Relaxed structures: Mn2CoSn

A uniaxial stress strained Mn2CoSn along [111]. Positive strain is tensile. The atoms and the rest of the lattice relaxed, so that the only stress is the imposed one.

Mn2CoSn (F-43m), spin-polarized, relaxed in HSE03:
{"group": "F-43m", "cell": {"a": 6.253}, "sites": [["Co", "4b", 0, 0, 0.5], ["Mn", "4a", 0, 0, 0], ["Mn", "4c", 0.25, 0.25, 0.25], ["Sn", "4d", 0.25, 0.25, 0.75]]}

Mn2CoSn (F-43m), -2.4% uniaxial strain along [111], spin-polarized, relaxed in r2SCAN:
{"group": "R3m", "cell": {"a": 4.413, "c": 10.488}, "sites": [["Co", "3a", 0, 0, 0.4978], ["Mn", "3a", 0, 0, 0.0013], ["Mn", "3a", 0, 0, 0.2524], ["Sn", "3a", 0, 0, 0.7485]]}

Mn2CoSn (F-43m), -2.4% uniaxial strain along [111], spin-polarized, relaxed in PBEsol (doubtful):
{"group": "R3m", "cell": {"a": 4.21, "c": 10.004}, "sites": [["Co", "3a", 0, 0, 0.5016], ["Mn", "3a", 0, 0, 0.7513], ["Mn", "3a", 0, 0, 0.9968], ["Sn", "3a", 0, 0, 0.2502]]}

Mn2CoSn (F-43m), -2.4% uniaxial strain along [111], spin-polarized, relaxed in HSE03:
{"group": "R3m", "cell": {"a": 4.444, "c": 10.571}, "sites": [["Co", "3a", 0, 0, 0.5022], ["Mn", "3a", 0, 0, 0.7475], ["Mn", "3a", 0, 0, 0.9988], ["Sn", "3a", 0, 0, 0.2515]]}

Mn2CoSn (F-43m), -1.2% uniaxial strain along [111], spin-polarized, relaxed in r2SCAN:
{"group": "R3m", "cell": {"a": 4.4, "c": 10.616}, "sites": [["Co", "3a", 0, 0, 0.4988], ["Mn", "3a", 0, 0, 0.0007], ["Mn", "3a", 0, 0, 0.2513], ["Sn", "3a", 0, 0, 0.7492]]}

Mn2CoSn (F-43m), -1.2% uniaxial strain along [111], spin-polarized, relaxed in PBEsol (doubtful):
{"group": "R3m", "cell": {"a": 4.197, "c": 10.127}, "sites": [["Co", "3a", 0, 0, 0.4991], ["Mn", "3a", 0, 0, 0.0017], ["Mn", "3a", 0, 0, 0.2493], ["Sn", "3a", 0, 0, 0.7499]]}

Mn2CoSn (F-43m), -1.2% uniaxial strain along [111], spin-polarized, relaxed in HSE03:
{"group": "R3m", "cell": {"a": 4.434, "c": 10.701}, "sites": [["Co", "3a", 0, 0, 0.4988], ["Mn", "3a", 0, 0, 0.0006], ["Mn", "3a", 0, 0, 0.2514], ["Sn", "3a", 0, 0, 0.7492]]}

Mn2CoSn (F-43m), +1.2% uniaxial strain along [111], spin-polarized, relaxed in r2SCAN:
{"group": "R3m", "cell": {"a": 4.372, "c": 10.874}, "sites": [["Co", "3a", 0, 0, 0.5014], ["Mn", "3a", 0, 0, 0.2484], ["Mn", "3a", 0, 0, 0.9992], ["Sn", "3a", 0, 0, 0.7509]]}

Mn2CoSn (F-43m), +1.2% uniaxial strain along [111], spin-polarized, relaxed in PBEsol (doubtful):
{"group": "R3m", "cell": {"a": 4.171, "c": 10.373}, "sites": [["Co", "3a", 0, 0, 0.5009], ["Mn", "3a", 0, 0, 0.2507], ["Mn", "3a", 0, 0, 0.9983], ["Sn", "3a", 0, 0, 0.7501]]}

Mn2CoSn (F-43m), +1.2% uniaxial strain along [111], spin-polarized, relaxed in HSE03:
{"group": "R3m", "cell": {"a": 4.411, "c": 10.96}, "sites": [["Co", "3a", 0, 0, 0.5017], ["Mn", "3a", 0, 0, 0.2483], ["Mn", "3a", 0, 0, 0.9992], ["Sn", "3a", 0, 0, 0.7508]]}

Mn2CoSn (F-43m), +2.4% uniaxial strain along [111], spin-polarized, relaxed in r2SCAN:
{"group": "R3m", "cell": {"a": 4.357, "c": 11.003}, "sites": [["Co", "3a", 0, 0, 0.4968], ["Mn", "3a", 0, 0, 0.0016], ["Mn", "3a", 0, 0, 0.7534], ["Sn", "3a", 0, 0, 0.2482]]}

Mn2CoSn (F-43m), +2.4% uniaxial strain along [111], spin-polarized, relaxed in PBEsol (doubtful):
{"group": "R3m", "cell": {"a": 4.159, "c": 10.496}, "sites": [["Co", "3a", 0, 0, 0.4983], ["Mn", "3a", 0, 0, 0.0032], ["Mn", "3a", 0, 0, 0.7487], ["Sn", "3a", 0, 0, 0.2498]]}

Mn2CoSn (F-43m), +2.4% uniaxial strain along [111], spin-polarized, relaxed in HSE03:
{"group": "R3m", "cell": {"a": 4.406, "c": 11.09}, "sites": [["Co", "3a", 0, 0, 0.4957], ["Mn", "3a", 0, 0, 0.0019], ["Mn", "3a", 0, 0, 0.754], ["Sn", "3a", 0, 0, 0.2484]]}

Mn2CoSn (F-43m), +2.4% uniaxial strain along [111], spin-polarized, relaxed in HSE06:
{"group": "R3m", "cell": {"a": 4.393, "c": 11.074}, "sites": [["Co", "3a", 0, 0, 0.5038], ["Mn", "3a", 0, 0, 0.2462], ["Mn", "3a", 0, 0, 0.9983], ["Sn", "3a", 0, 0, 0.7517]]}

Mn2CoSn (F-43m), +2.4% uniaxial strain along [111], other dimensions held, spin-polarized, relaxed in r2SCAN:
{"group": "R3m", "cell": {"a": 4.387, "c": 11.003}, "sites": [["Co", "3a", 0, 0, 0.4975], ["Mn", "3a", 0, 0, 0.0013], ["Mn", "3a", 0, 0, 0.7527], ["Sn", "3a", 0, 0, 0.2485]]}

Mn2CoSn (F-43m), +2.4% uniaxial strain along [111], other dimensions held, spin-polarized, relaxed in PBEsol (doubtful):
{"group": "R3m", "cell": {"a": 4.184, "c": 10.496}, "sites": [["Co", "3a", 0, 0, 0.5014], ["Mn", "3a", 0, 0, 0.2511], ["Mn", "3a", 0, 0, 0.9974], ["Sn", "3a", 0, 0, 0.7502]]}

Mn2CoSn (F-43m), +2.4% uniaxial strain along [111], other dimensions held, spin-polarized, relaxed in HSE03:
{"group": "R3m", "cell": {"a": 4.422, "c": 11.09}, "sites": [["Co", "3a", 0, 0, 0.4955], ["Mn", "3a", 0, 0, 0.002], ["Mn", "3a", 0, 0, 0.7536], ["Sn", "3a", 0, 0, 0.2488]]}
